Magnetic moments of CrCo3C3 (P63/mmc)

The starting structure is that of ScAl3C3 (P63mc), with Sc replaced by Cr, and Al replaced by Co.

Method
VASP relaxed the atoms and the lattice in PBE, with PBE PAW potentials (C, Cr_pv, Co), a 520 eV cutoff, Gaussian smearing of 0.1 eV and 10×10×2 k-points along the computed cell's own vectors. The spins are collinear and spin–orbit coupling is left out, so no moment has an orbital part. An atom's moment is the part within a sphere round it, so the atoms' moments needn't add up to the cell's. In a test, such moments on V to Ni lay typically 0.2 to 0.4 μB from measured ordered moments. In a test, a search of spin orders like the one below ended with antiparallel spins for three in four known antiferromagnets, and with parallel ones for seven in eight ferromagnets.

Computing times, on virtual CPUs of a shared Intel Xeon server
Method | k-points | Work | Runs | Total CPU time
PBE (VASP) | 10×10×2 | 1 cell of 14 atoms, relaxed | 10 | 4.3 h
A total includes any relaxation, mostly from another method's geometry, and further runs for band edges, spin states, other properties or references, whose cells and meshes can differ.

A machine-learned potential finds that the relaxed structure, once disturbed, distorts and gains about 16 meV per atom or more. The PBE formation energy is against the pure elements, each relaxed by the same method, and has no fitted corrections. In a test on known compounds, such values lay typically 0.05 eV per atom from measured enthalpies, and over 0.18 in one case of ten.

Structure
The crystal is hexagonal, P63/mmc (No. 194), with a = 3.129 Å, c = 14.894 Å. These and the sites are of the conventional cell, and the computed one has 14 atoms.

Element | Site | Position | Spin moment in PBE (μB)
C | 2c | 1/3, 2/3, 1/4 | 0.00
C | 4f | 2/3, 1/3, 0.0802 | −0.05
Cr | 2a | 0, 0, 0 | 1.43
Co | 4f | 1/3, 2/3, 0.1245 | 0.01
Co | 2d | 2/3, 1/3, 1/4 | −0.03

Results
Net spin moment of the 14-atom cell: PBE gives 2.65 μB
Formation energy: PBE gives 0.241 eV/atom
Volume: PBE gives 9.02 Å³ per atom

In PBE the state given has parallel spins, and no gap or one of under 0.1 eV. Its spins started with sizes of 3 μB on Cr and 2.5 μB on Co. The crystal was first relaxed from a start with parallel spins, and two other patterns of signs were then tried at that geometry. The first state is the one given. The nearest other had antiparallel spins that cancel, and lay 4 meV per atom of Cr above it. So small a difference leaves the true order open. The relaxation kept the symmetry of the atoms and their starting spins. Any distortions of under 0.02 Å were then averaged out. The crystal started in the space group P63mc and ended in P63/mmc.

As the formation energy is positive, the crystal is unstable against its elements in this method.